Relaxed structures: Au2PTe3I2

The amount of Se in strained Au2PTe3I2 was varied, by putting it in place of one Te atom (site 3 of 3) in cells of 32 and 16 atoms. In each cell the atoms and the lattice normal to the strained plane relaxed.

Au2PTe3I2 (Pm), under -1% of biaxial strain in the (001) plane (on the ordered crystal's own axes), relaxed in PBE (VASP):
{"group": "Pm", "cell": {"a": 4.537, "b": 4.027, "c": 13.311, "beta": 91.73}, "sites": [["Au", "1a", 0.4654, 0, 0.9946], ["Au", "1a", 0.5674, 0, 0.5169], ["I", "1a", 0.2183, 0, 0.7436], ["I", "1a", 0.7523, 0, 0.2419], ["P", "1b", 0.8393, 0.5, 0.5729], ["Te", "1b", 0.1644, 0.5, 0.0798], ["Te", "1b", 0.2243, 0.5, 0.4399], ["Te", "1b", 0.7687, 0.5, 0.9105]]}

Au2PTe3I2 (Pm), under -1% of biaxial strain in the (001) plane (on the ordered crystal's own axes), relaxed in LAK (VASP):
{"group": "Pm", "cell": {"a": 4.538, "b": 4.027, "c": 14.061, "beta": 90.39}, "sites": [["Au", "1a", 0.5118, 0, 0.9948], ["Au", "1a", 0.5281, 0, 0.5136], ["I", "1a", 0.2261, 0, 0.7528], ["I", "1a", 0.7305, 0, 0.247], ["P", "1b", 0.7963, 0.5, 0.5645], ["Te", "1b", 0.1888, 0.5, 0.4407], ["Te", "1b", 0.1993, 0.5, 0.074], ["Te", "1b", 0.8189, 0.5, 0.9126]]}

Au2PTe3I2 (Pm), under -1% of biaxial strain in the (001) plane (on the ordered crystal's own axes), relaxed in revPBE (SIESTA):
{"group": "Pm", "cell": {"a": 4.537, "b": 4.027, "c": 13.441, "beta": 92.96}, "sites": [["Au", "1a", 0.459, 0, 0.9953], ["Au", "1a", 0.5776, 0, 0.5176], ["I", "1a", 0.2306, 0, 0.7402], ["I", "1a", 0.7323, 0, 0.2429], ["P", "1b", 0.8577, 0.5, 0.575], ["Te", "1b", 0.1582, 0.5, 0.0837], ["Te", "1b", 0.2213, 0.5, 0.4365], ["Te", "1b", 0.7633, 0.5, 0.9086]]}

Se substituting for Te (site 3 of 3) in Au2PTe3I2 (Pm), under -1% of biaxial strain in the (001) plane (on the ordered crystal's own axes), 8.33% Se, relaxed in PBE (VASP):
32
Lattice="0 9.0739 -0.0241 8.0548 4.537 -0.012 0 0.449 -13.1962" pbc="T T T"
Au 0.015 2.671 -13.182
Au 4.012 7.208 -13.194
Se 6.041 10.282 -12.472
Te 1.958 5.808 -12.093
Te 6.041 5.768 -12.133
Te 2.069 10.345 -12.105
I 0.032 8.297 -10.06
I 3.996 3.76 -10.048
I 4.054 8.319 -9.94
I 8.028 8.319 -9.94
Te 6.041 10.28 -7.468
Te 2.014 5.73 -7.437
Te 6.041 5.718 -7.427
Te 2.014 10.267 -7.449
Au 4.024 2.717 -6.393
Au 0.004 7.254 -6.405
Au 4.033 7.252 -6.412
Au 8.05 7.252 -6.412
P 1.999 3.922 -5.664
P 6.041 3.911 -5.658
P 2.029 8.459 -5.676
P 6.041 8.475 -5.687
I 0.006 5.586 -3.369
I 4.018 5.643 -3.355
I 4.021 10.123 -3.381
I 0.009 1.106 -3.343
Te 6.041 3.669 -1.24
Te 6.041 8.083 -1.223
Te 2.048 3.591 -1.125
Te 1.979 8.128 -1.137
Au 4.084 11.24 -0.14
Au 7.998 11.24 -0.14

Se substituting for Te (site 3 of 3) in Au2PTe3I2 (Pm), under -1% of biaxial strain in the (001) plane (on the ordered crystal's own axes), 8.33% Se, relaxed in revPBE (SIESTA):
32
Lattice="0 9.0739 -0.0956 8.0548 4.5369 -0.0478 0 0.5522 -13.3331" pbc="T T T"
Se 6.041 10.29 -12.611
Te 6.041 5.791 -12.266
Te 2.062 10.373 -12.257
Te 1.966 5.836 -12.209
I 3.998 3.763 -10.182
I 0.03 8.3 -10.23
I 4.046 8.308 -10.114
I 8.036 8.308 -10.114
Te 6.041 10.367 -7.657
Te 2.014 5.814 -7.585
Te 6.041 5.803 -7.577
Te 2.013 10.351 -7.633
Au 4.023 2.846 -6.458
Au 0.004 7.383 -6.506
Au 4.033 7.38 -6.517
Au 8.049 7.38 -6.517
P 2.031 8.616 -5.759
P 6.041 8.633 -5.778
P 1.996 4.079 -5.711
P 6.041 4.07 -5.703
I 0.012 5.685 -3.485
I 4.029 5.735 -3.489
I 8.053 5.735 -3.489
I 4.015 10.222 -3.533
Te 6.041 3.605 -1.304
Te 6.041 8.031 -1.341
Te 2.054 3.549 -1.188
Te 1.974 8.086 -1.236
Au 4.085 11.169 -0.206
Au 7.997 11.169 -0.206
Au 4.013 6.682 -0.072
Au 0.015 2.145 -0.024

Se substituting for Te (site 3 of 3) in Au2PTe3I2 (Pm), under -1% of biaxial strain in the (001) plane (on the ordered crystal's own axes), 16.7% Se, relaxed in PBE (VASP):
16
Lattice="-4.0274 -4.5371 0.016 4.0274 -4.5371 0.016 0 -0.4604 13.1121" pbc="T T T"
Se -2.014 -3.688 0.854
Te 2.014 -3.672 1.115
I -0.004 -5.752 3.236
I 0.004 -1.215 3.22
Te -2.014 -3.86 5.71
Te 2.014 -3.867 5.727
Au 0 -6.87 6.766
Au 0 -2.333 6.75
P -2.014 -5.654 7.487
P 2.014 -5.666 7.497
I -0.008 -3.927 9.836
I 0.008 -8.464 9.852
Te -2.014 -5.913 12.021
Te 2.014 -5.837 11.962
Au 0.033 -7.278 13.124
Au -0.033 -2.741 13.108

Se substituting for Te (site 3 of 3) in Au2PTe3I2 (Pm), under -1% of biaxial strain in the (001) plane (on the ordered crystal's own axes), 16.7% Se, relaxed in LAK (VASP):
16
Lattice="-4.0274 -4.5371 -0.0522 4.0274 -4.5371 -0.0522 0 -0.2582 13.9583" pbc="T T T"
Se -2.014 -3.624 0.777
Te 2.014 -3.62 1.031
I -0.004 -5.823 3.378
I 0.004 -1.286 3.431
Te -2.014 -3.827 6.081
Te 2.014 -3.829 6.094
Au 0 -6.844 7.081
Au 0 -2.307 7.133
P -2.014 -5.635 7.806
P 2.014 -5.641 7.813
I 0.006 -8.246 10.466
I -0.006 -3.708 10.518
Te 2.014 -5.522 12.678
Te -2.014 -5.585 12.759
Au 0.025 -6.978 13.846
Au -0.025 -2.441 13.898

Se substituting for Te (site 3 of 3) in Au2PTe3I2 (Pm), under -1% of biaxial strain in the (001) plane (on the ordered crystal's own axes), 16.7% Se, relaxed in revPBE (SIESTA):
16
Lattice="-4.0274 -4.5372 0.0557 4.0274 -4.5372 0.0557 0 -0.5742 13.2526" pbc="T T T"
Se -2.014 -3.849 0.978
Te 2.014 -3.827 1.207
I 0.002 -1.322 3.243
I -0.002 -5.859 3.299
Te -2.014 -3.813 5.773
Te 2.014 -3.819 5.797
Au 0.001 -6.78 6.918
Au -0.001 -2.242 6.862
P -2.014 -5.533 7.655
P 2.014 -5.544 7.673
I -0.008 -3.926 9.905
I 0.008 -8.463 9.96
Te 2.014 -6.076 12.111
Te -2.014 -6.155 12.185
Au 0.042 -7.546 13.328
Au -0.042 -3.009 13.272
